Relaxed structures: CoAl2

In CoAl2, a fraction x of the Al atoms was replaced by Ga. Every composition used one cell of 12 atoms with 8 of these sites, and the atoms and the lattice relaxed.

CoAl2 (Fm-3m), relaxed in PBEsol (VASP):
{"group": "Fm-3m", "cell": {"a": 5.605}, "sites": [["Al", "8c", 0.25, 0.25, 0.25], ["Co", "4a", 0, 0, 0]]}

CoAl2 (Fm-3m), relaxed in BEEF-vdW (VASP):
{"group": "Fm-3m", "cell": {"a": 5.663}, "sites": [["Al", "8c", 0.25, 0.25, 0.25], ["Co", "4a", 0, 0, 0]]}

Co2Al3Ga (Pn-3m), relaxed in PBEsol (VASP):
{"group": "Pn-3m", "origin": 2, "cell": {"a": 5.597}, "sites": [["Al", "6d", 0.25, 0.25, 0.75], ["Co", "4b", 0, 0, 0], ["Ga", "2a", 0.25, 0.25, 0.25]]}

Co2Al3Ga (Pn-3m), relaxed in BEEF-vdW (VASP):
{"group": "Pn-3m", "origin": 2, "cell": {"a": 5.668}, "sites": [["Al", "6d", 0.25, 0.25, 0.75], ["Co", "4b", 0, 0, 0], ["Ga", "2a", 0.25, 0.25, 0.25]]}

Co4Al3Ga5 (P-43m), relaxed in PBEsol (VASP):
{"group": "P-43m", "cell": {"a": 5.588}, "sites": [["Al", "3c", 0, 0.5, 0.5], ["Co", "4e", 0.249, 0.249, 0.249], ["Ga", "1a", 0, 0, 0], ["Ga", "1b", 0.5, 0.5, 0.5], ["Ga", "3d", 0, 0, 0.5]]}

Co4Al3Ga5 (P-43m), relaxed in BEEF-vdW (VASP):
{"group": "P-43m", "cell": {"a": 5.679}, "sites": [["Al", "3c", 0, 0.5, 0.5], ["Co", "4e", 0.2498, 0.2498, 0.2498], ["Ga", "1a", 0, 0, 0], ["Ga", "1b", 0.5, 0.5, 0.5], ["Ga", "3d", 0, 0, 0.5]]}

Co2AlGa3 (Pn-3m), relaxed in PBEsol (VASP):
{"group": "Pn-3m", "origin": 2, "cell": {"a": 5.588}, "sites": [["Al", "2a", 0.25, 0.25, 0.25], ["Co", "4c", 0, 0, 0.5], ["Ga", "6d", 0.25, 0.25, 0.75]]}

Co2AlGa3 (Pn-3m), relaxed in BEEF-vdW (VASP):
{"group": "Pn-3m", "origin": 2, "cell": {"a": 5.686}, "sites": [["Al", "2a", 0.25, 0.25, 0.25], ["Co", "4c", 0, 0, 0.5], ["Ga", "6d", 0.25, 0.25, 0.75]]}

CoGa2 (Fm-3m), relaxed in PBEsol (VASP):
{"group": "Fm-3m", "cell": {"a": 5.587}, "sites": [["Co", "4a", 0, 0, 0], ["Ga", "8c", 0.25, 0.25, 0.25]]}

CoGa2 (Fm-3m), relaxed in BEEF-vdW (VASP):
{"group": "Fm-3m", "cell": {"a": 5.699}, "sites": [["Co", "4a", 0, 0, 0], ["Ga", "8c", 0.25, 0.25, 0.25]]}
